Relaxed structures: MoFe4

One point defect at a time was put into MoFe4: Fe vacancy; Mo vacancy; Fe-on-Mo antisite. The perfect cell has 25 atoms. Its lattice was held, and the atoms relaxed.

A neutral Fe vacancy in MoFe4 (I4/m), 25-atom cell, spin-polarized, relaxed in PBEsol:
24
Lattice="0 6.378 0 6.378 0 0 -3.189 3.189 -7.2532" pbc="T T T"
Fe -1.213 2.584 -5.838
Fe 1.193 3.848 -5.81
Fe -2.495 5.159 -5.824
Mo -0.012 6.321 -5.838
Fe 2.531 7.603 -5.803
Fe 0.637 1.937 -4.381
Mo 3.185 3.197 -4.363
Fe 1.965 5.711 -4.366
Fe 4.427 7.039 -4.367
Fe -0.657 4.425 -4.32
Fe -1.224 2.522 -2.887
Fe 1.238 3.85 -2.886
Fe 3.826 5.126 -2.872
Mo -0.004 6.386 -2.89
Fe 2.532 7.614 -2.933
Fe 5.72 4.414 -1.45
Fe 4.382 0.659 -1.443
Fe 0.694 1.97 -1.43
Mo 3.177 3.132 -1.415
Fe 1.976 5.773 -1.415
Mo 6.361 0.015 0
Fe 5.165 2.525 0
Fe 1.237 3.869 0
Fe 3.85 5.138 0

A neutral Mo vacancy in MoFe4 (I4/m), 25-atom cell, spin-polarized, relaxed in PBEsol (doubtful):
{"group": "I4/m", "cell": {"a": 6.378, "c": 14.506}, "sites": [["Fe", "8h", 0.0991, 0.6915, 0.5], ["Fe", "16i", 0.1012, 0.7035, 0.0963], ["Fe", "16i", 0.1015, 0.6919, 0.3012], ["Mo", "4e", 0, 0, 0.199], ["Mo", "4e", 0, 0, 0.4002]]}

A neutral Fe-on-Mo antisite in MoFe4 (I4/m), 25-atom cell, spin-polarized, relaxed in PBEsol:
{"group": "I4/m", "cell": {"a": 6.378, "c": 14.506}, "sites": [["Fe", "2a", 0, 0, 0], ["Fe", "8h", 0.1032, 0.6917, 0.5], ["Fe", "16i", 0.1017, 0.6935, 0.3004], ["Fe", "16i", 0.1019, 0.6977, 0.0984], ["Mo", "4e", 0, 0, 0.1981], ["Mo", "4e", 0, 0, 0.4001]]}
